Computed properties of Lu3PtAu2 (P4/mmm)

This crystal was derived from Sc3PtNi2 (P4/mmm) by replacing Ni by Au, then replacing Sc by Lu.

How was it computed?
The geometry is from r2SCAN (our DFT code, 500 eV cutoff) under symmetry constraints. Values from the hybrid HSE06 (our DFT code), PBEsol (VASP) and the machine-learned potential MACE-MPA-0 follow a separate relaxation.

Computing times, on virtual CPUs of a shared AMD EPYC server
Method | k-points | One run
r2SCAN (our DFT code) | 11×11×4 | 51 s on 1 CPU
r2SCAN (VASP) | 11×11×4 | not given
PBEsol (VASP) | 11×11×4 | not given
r2SCAN (our DFT code, second run) | 11×11×4 | 48 s on 1 CPU
OFR2 (VASP) | 11×11×4 | not given
HSE06 (our DFT code) | 9×9×3 | 69 s on 6 CPUs
MACE-MPA-0 | n/a | under 1 s on 1 CPU
One run is the wall time to compute the 6-atom cell from scratch, at fixed geometry with those k-points, plus any analysis of its bands, orbitals and charges, which differs between methods.

HSE06 tends to make a metal's bands too wide and its moments too large, so a GGA is often nearer to measurement. The density of states is a broadened average over interpolated bands, and can be 20% or more from the value at the Fermi level itself.

Where are the atoms?
The crystal is tetragonal, P4/mmm (No. 123), with a = 3.457 Å, c = 10.492 Å. Its sites are Lu 1a (0, 0, 0), 2g (0, 0, 0.3412); Au 2h (1/2, 1/2, 0.1684); Pt 1d (1/2, 1/2, 1/2).

What does the calculation predict?
Property | r2SCAN | HSE06 | PBEsol | MACE-MPA-0
Formation energy (eV/atom) | −1.074 | −1.047 | −0.979 | −1.031
Volume per atom (Å³) | 20.90 | 21.39 | 20.47 | 21.32
Bulk modulus (GPa) | n/a | n/a | n/a | 98
Density of states at E_F (states/eV per atom) | 0.51 | 0.47 | 0.53 | n/a
Highest phonon at Γ (cm⁻¹) | n/a | 133 | n/a | 96

It has no band gap in r2SCAN. It has none in HSE06 either.

What is known of its stability?
At 0 K, LDA in our DFT code finds no imaginary vibration at the zone centre.